Relaxed structures: Cs2MgFeC6N6

One point defect at a time was put into Cs2MgFeC6N6: C vacancy; N vacancy; Xe interstitial. The perfect cell has 32 atoms. Its lattice was held, and the atoms relaxed.

Cs2MgFeC6N6 (Fm-3m), relaxed in PBEsol:
{"group": "Fm-3m", "cell": {"a": 10.339}, "sites": [["C", "24e", 0, 0, 0.3206], ["Cs", "8c", 0.25, 0.25, 0.25], ["Fe", "4b", 0, 0, 0.5], ["Mg", "4a", 0, 0, 0], ["N", "24e", 0, 0, 0.2069]]}

A neutral C vacancy in Cs2MgFeC6N6 (Fm-3m), 32-atom cell, spin-polarized, relaxed in PBEsol:
31
Lattice="-5.1694 0 5.1694 -5.1694 0 -5.1694 0 -10.3387 0" pbc="T T T"
C -5.265 -5.169 -3.3
N -5.198 0 -3.031
Cs -2.564 -7.688 -2.425
Cs -2.564 -2.651 -2.425
N -5.159 -5.169 -2.126
C -5.192 0 -1.856
C -5.15 -8.475 0
N -0.074 -8.205 0
N -5.091 -7.297 0
C -0.128 -7.031 0
C -8.598 -5.169 0
N -7.421 -5.169 0
Mg -5.298 -5.169 0
N -2.009 -5.169 0
Fe -0.176 -5.169 0
C -0.128 -3.308 0
N -5.091 -3.041 0
N -0.074 -2.134 0
C -5.15 -1.864 0
N -8.218 0 0
C -7.043 0 0
Fe -5.182 0 0
C -3.331 0 0
N -2.156 0 0
Mg -0.01 0 0
C -5.192 0 1.856
N -5.159 -5.169 2.126
Cs -2.564 -7.688 2.425
Cs -2.564 -2.651 2.425
N -5.198 0 3.031
C -5.265 -5.169 3.3

A neutral N vacancy in Cs2MgFeC6N6 (Fm-3m), 32-atom cell, spin-polarized, relaxed in PBEsol:
31
Lattice="-5.1694 0 5.1694 -5.1694 0 -5.1694 0 -10.3387 0" pbc="T T T"
C -5.185 -5.169 -3.303
N -5.186 0 -3.03
Cs -2.544 -7.743 -2.445
Cs -2.544 -2.596 -2.445
N -5.05 -5.169 -2.133
C -5.182 0 -1.855
C -5.129 -8.476 0
N -0.076 -8.208 0
N -5.049 -7.3 0
C -0.116 -7.033 0
C -8.485 -5.169 0
N -7.31 -5.169 0
Mg -5.144 -5.169 0
C -1.936 -5.169 0
Fe -0.148 -5.169 0
C -0.116 -3.305 0
N -5.049 -3.038 0
N -0.076 -2.13 0
C -5.129 -1.863 0
N -8.209 0 0
C -7.034 0 0
Fe -5.173 0 0
C -3.324 0 0
N -2.148 0 0
Mg -0.004 0 0
C -5.182 0 1.855
N -5.05 -5.169 2.133
Cs -2.544 -7.743 2.445
Cs -2.544 -2.596 2.445
N -5.186 0 3.03
C -5.185 -5.169 3.303

A neutral Xe interstitial in Cs2MgFeC6N6 (Fm-3m), 32-atom cell, relaxed in PBEsol:
33
Lattice="-5.1694 0 5.1694 -5.1694 0 -5.1694 0 -10.3387 0" pbc="T T T"
Mg -5.17 -10.285 -5.009
N -5.17 -8.185 -5.025
C -5.171 -7.013 -5.023
Fe -5.17 -5.168 -5.017
C -5.168 -3.316 -5.006
N -5.167 -2.137 -4.999
C -4.975 -5.164 -3.158
N -4.857 -10.334 -2.868
Cs -7.739 -7.754 -2.428
Cs -2.579 -7.754 -2.428
Xe -7.757 -2.582 -2.428
N -4.855 -5.174 -1.988
C -4.976 -0.006 -1.698
Cs -2.577 -2.574 -0.855
N -8.188 -10.142 -0.101
N -7.323 -5.373 -0.113
C -7.016 -10.226 -0.033
C -8.494 -5.287 -0.043
N -5.167 -3.033 0.143
C -5.168 -1.853 0.15
C -5.171 -8.495 0.167
N -5.17 -7.323 0.169
Mg -5.169 -5.224 0.153
Fe -5.17 -0.001 0.161
C -1.846 -5.282 0.347
C -3.325 -10.221 0.356
N -2.154 -10.135 0.425
N -3.018 -5.366 0.416
Cs -7.747 -2.596 1.169
C -5.367 -0.022 2.019
N -5.491 -5.149 2.294
N -5.491 -0.021 3.189
C -5.367 -5.147 3.463
